Relaxed structures: InGaP2

One point defect at a time was put into InGaP2: P vacancy (site 4 of 4); P-on-In antisite (site 1 of 2). The perfect cell has 32 atoms. Its lattice was held, and the atoms relaxed.

InGaP2 (P-4m2), relaxed in r2SCAN:
{"group": "P-4m2", "cell": {"a": 4.004, "c": 22.862}, "sites": [["Ga", "1b", 0.5, 0.5, 0], ["Ga", "1c", 0.5, 0.5, 0.5], ["Ga", "2e", 0, 0, 0.3847], ["In", "2e", 0, 0, 0.1251], ["In", "2f", 0.5, 0.5, 0.2597], ["P", "2g", 0, 0.5, 0.1924], ["P", "2g", 0, 0.5, 0.4424], ["P", "2g", 0, 0.5, 0.6724], ["P", "2g", 0, 0.5, 0.9428]]}

InGaP2 (P-4m2), relaxed in PBEsol:
{"group": "P-4m2", "cell": {"a": 3.991, "c": 22.756}, "sites": [["Ga", "1b", 0.5, 0.5, 0], ["Ga", "1c", 0.5, 0.5, 0.5], ["Ga", "2e", 0, 0, 0.3846], ["In", "2e", 0, 0, 0.1251], ["In", "2f", 0.5, 0.5, 0.2596], ["P", "2g", 0, 0.5, 0.1924], ["P", "2g", 0, 0.5, 0.4423], ["P", "2g", 0, 0.5, 0.6726], ["P", "2g", 0, 0.5, 0.9428]]}

InGaP2 (P-4m2), relaxed in r2SCAN+D3(BJ)-ATM:
{"group": "P-4m2", "cell": {"a": 3.99, "c": 22.787}, "sites": [["Ga", "1b", 0.5, 0.5, 0], ["Ga", "1c", 0.5, 0.5, 0.5], ["Ga", "2e", 0, 0, 0.3848], ["In", "2e", 0, 0, 0.1251], ["In", "2f", 0.5, 0.5, 0.2598], ["P", "2g", 0, 0.5, 0.1925], ["P", "2g", 0, 0.5, 0.4424], ["P", "2g", 0, 0.5, 0.6723], ["P", "2g", 0, 0.5, 0.9428]]}

A neutral P vacancy (site 4 of 4) in InGaP2 (P-4m2), 32-atom cell, relaxed in r2SCAN (doubtful: the cell, or its vacuum, may be too small for this result):
31
Lattice="-4.0038 4.0038 0 -4.0038 -4.0038 0 4.0038 0 22.8624" pbc="T T T"
Ga -2.01 -2.004 0.015
Ga -2.01 2.001 0.015
P -4.028 -1.999 1.346
P -4.028 1.996 1.346
In -4.084 -0.002 2.926
In -0.094 -0.002 2.908
P -6.118 -0.002 4.475
P -2.094 -0.002 4.487
In -2.196 -2.013 6.041
In -2.196 2.01 6.041
P -4.2 -1.876 7.65
P -4.2 1.873 7.65
Ga -0.641 -0.002 8.405
Ga -4.558 -0.002 9.498
P -2.168 -0.002 10.115
Ga -1.711 -2.052 11.238
Ga -1.711 2.048 11.238
P -3.735 -2.057 12.605
P -3.735 2.054 12.605
Ga -3.769 -0.002 13.914
Ga 0.192 -0.002 13.993
P -1.819 -0.002 15.293
P 2.216 -0.002 15.271
In -1.866 -2.013 16.854
In -1.866 2.01 16.854
P 0.121 -1.999 18.418
P 0.121 1.996 18.418
In -3.962 -0.002 19.97
In 0.04 -0.002 19.979
P -1.977 -0.002 21.552
P 2.032 -0.002 21.551

A neutral P vacancy (site 4 of 4) in InGaP2 (P-4m2), 32-atom cell, relaxed in PBEsol (doubtful: the cell, or its vacuum, may be too small for this result):
31
Lattice="-3.9907 3.9907 0 -3.9907 -3.9907 0 3.9907 0 22.7562" pbc="T T T"
Ga -2.001 -1.997 0.02
Ga -2.001 1.994 0.02
P -4.01 -1.991 1.35
P -4.01 1.988 1.35
In -4.064 -0.002 2.927
In -0.083 -0.002 2.903
P -6.091 -0.002 4.471
P -2.074 -0.002 4.477
In -2.169 -2.002 6.029
In -2.169 1.999 6.029
P -4.167 -1.852 7.634
P -4.167 1.848 7.634
Ga -0.63 -0.002 8.367
Ga -4.563 -0.002 9.445
P -2.182 -0.002 10.058
Ga -1.716 -2.055 11.168
Ga -1.716 2.052 11.168
P -3.731 -2.049 12.53
P -3.731 2.046 12.53
Ga -3.765 -0.002 13.834
Ga 0.175 -0.002 13.919
P -1.826 -0.002 15.218
P 2.199 -0.002 15.188
In -1.866 -2.009 16.771
In -1.866 2.006 16.771
P 0.116 -1.991 18.328
P 0.116 1.988 18.328
In -3.947 -0.002 19.874
In 0.039 -0.002 19.886
P -1.969 -0.002 21.453
P 2.028 -0.002 21.45

A neutral P vacancy (site 4 of 4) in InGaP2 (P-4m2), 32-atom cell, relaxed in r2SCAN+D3(BJ)-ATM (doubtful: the cell, or its vacuum, may be too small for this result):
31
Lattice="-3.9898 3.9898 0 -3.9898 -3.9898 0 3.9898 0 22.7872" pbc="T T T"
Ga -2.002 -1.997 0.016
Ga -2.002 1.993 0.016
P -4.011 -1.991 1.344
P -4.011 1.988 1.344
In -4.067 -0.002 2.922
In -0.09 -0.002 2.901
P -6.093 -0.002 4.468
P -2.081 -0.002 4.477
In -2.182 -2.004 6.03
In -2.182 2.001 6.03
P -4.178 -1.864 7.636
P -4.178 1.861 7.636
Ga -0.632 -0.002 8.386
Ga -4.552 -0.002 9.468
P -2.168 -0.002 10.081
Ga -1.711 -2.052 11.193
Ga -1.711 2.049 11.193
P -3.726 -2.051 12.556
P -3.726 2.048 12.556
Ga -3.757 -0.002 13.858
Ga 0.185 -0.002 13.941
P -1.817 -0.002 15.238
P 2.206 -0.002 15.212
In -1.861 -2.007 16.794
In -1.861 2.004 16.794
P 0.12 -1.991 18.355
P 0.12 1.988 18.355
In -3.948 -0.002 19.903
In 0.038 -0.002 19.913
P -1.97 -0.002 21.482
P 2.026 -0.002 21.481

A neutral P-on-In antisite (site 1 of 2) in InGaP2 (P-4m2), 32-atom cell, relaxed in r2SCAN (doubtful: the cell, or its vacuum, may be too small for this result):
32
Lattice="-4.0038 4.0038 0 -4.0038 -4.0038 0 4.0038 0 22.8624" pbc="T T T"
P -4.017 -2.302 1.245
P -4.017 1.758 1.308
In -4.017 -0.267 2.82
In -0.014 -0.232 2.873
P -6.005 -0.108 4.38
P -2.03 -0.108 4.38
In -2.009 -2.085 5.935
In -2.022 1.919 5.935
P -4.017 -1.968 7.477
P -4.017 2.039 7.49
Ga -4.017 0.057 8.801
Ga -0.014 0.068 8.803
P -6.019 0.121 10.12
P -2.016 0.121 10.12
Ga -2.005 -1.855 11.449
Ga -2.026 2.149 11.449
P -0.014 2.213 12.74
P -0.014 -1.792 12.788
Ga -4.017 0.203 14.095
Ga -0.014 0.267 14.097
P -2.021 0.343 15.397
P 1.994 0.343 15.397
In -1.992 -1.618 16.971
In -2.039 2.385 16.971
P -0.014 2.008 18.329
P -0.014 -1.76 18.763
In -4.017 -0.083 19.893
P -0.014 -0.1 20.291
P -1.91 -0.4 21.509
P 1.883 -0.4 21.509
Ga -1.98 1.622 22.838
Ga 1.953 1.622 22.838

A neutral P-on-In antisite (site 1 of 2) in InGaP2 (P-4m2), 32-atom cell, relaxed in PBEsol (doubtful: the cell, or its vacuum, may be too small for this result):
32
Lattice="-3.9907 3.9907 0 -3.9907 -3.9907 0 3.9907 0 22.7562" pbc="T T T"
P -4.004 -2.28 1.229
P -4.004 1.765 1.299
In -4.004 -0.257 2.8
In -0.014 -0.216 2.853
P -5.985 -0.103 4.355
P -2.023 -0.103 4.355
In -2.001 -2.076 5.902
In -2.017 1.915 5.902
P -4.004 -1.964 7.436
P -4.004 2.03 7.454
Ga -4.004 0.05 8.759
Ga -0.014 0.064 8.761
P -5.999 0.116 10.075
P -2.009 0.116 10.075
Ga -1.997 -1.857 11.401
Ga -2.021 2.134 11.401
P -0.014 -1.795 12.74
P -0.014 2.196 12.689
Ga -4.004 0.19 14.039
Ga -0.014 0.254 14.044
P -2.017 0.337 15.341
P 1.99 0.337 15.341
In -1.986 -1.621 16.905
In -2.032 2.37 16.905
P -0.014 1.963 18.276
P -0.014 -1.751 18.662
In -4.004 -0.077 19.811
P -0.014 -0.058 20.161
P -1.909 -0.389 21.395
P 1.882 -0.389 21.395
Ga -1.971 1.622 22.722
Ga 1.944 1.622 22.722

A neutral P-on-In antisite (site 1 of 2) in InGaP2 (P-4m2), 32-atom cell, relaxed in r2SCAN+D3(BJ)-ATM (doubtful: the cell, or its vacuum, may be too small for this result):
32
Lattice="-3.9898 3.9898 0 -3.9898 -3.9898 0 3.9898 0 22.7872" pbc="T T T"
P -4.003 -2.298 1.237
P -4.003 1.749 1.301
In -4.003 -0.271 2.808
In -0.014 -0.234 2.863
P -5.983 -0.107 4.365
P -2.023 -0.107 4.365
In -2.001 -2.078 5.916
In -2.016 1.912 5.916
P -4.003 -1.959 7.453
P -4.003 2.034 7.468
Ga -4.003 0.058 8.774
Ga -0.014 0.07 8.776
P -5.998 0.123 10.088
P -2.009 0.123 10.088
Ga -1.997 -1.847 11.413
Ga -2.02 2.143 11.413
P -0.014 -1.783 12.748
P -0.014 2.207 12.698
Ga -4.003 0.203 14.049
Ga -0.014 0.268 14.052
P -2.015 0.348 15.347
P 1.988 0.348 15.347
In -1.983 -1.607 16.917
In -2.034 2.383 16.917
P -0.014 1.99 18.269
P -0.014 -1.752 18.701
In -4.003 -0.086 19.826
P -0.014 -0.096 20.224
P -1.905 -0.404 21.436
P 1.878 -0.404 21.436
Ga -1.973 1.61 22.76
Ga 1.946 1.61 22.76
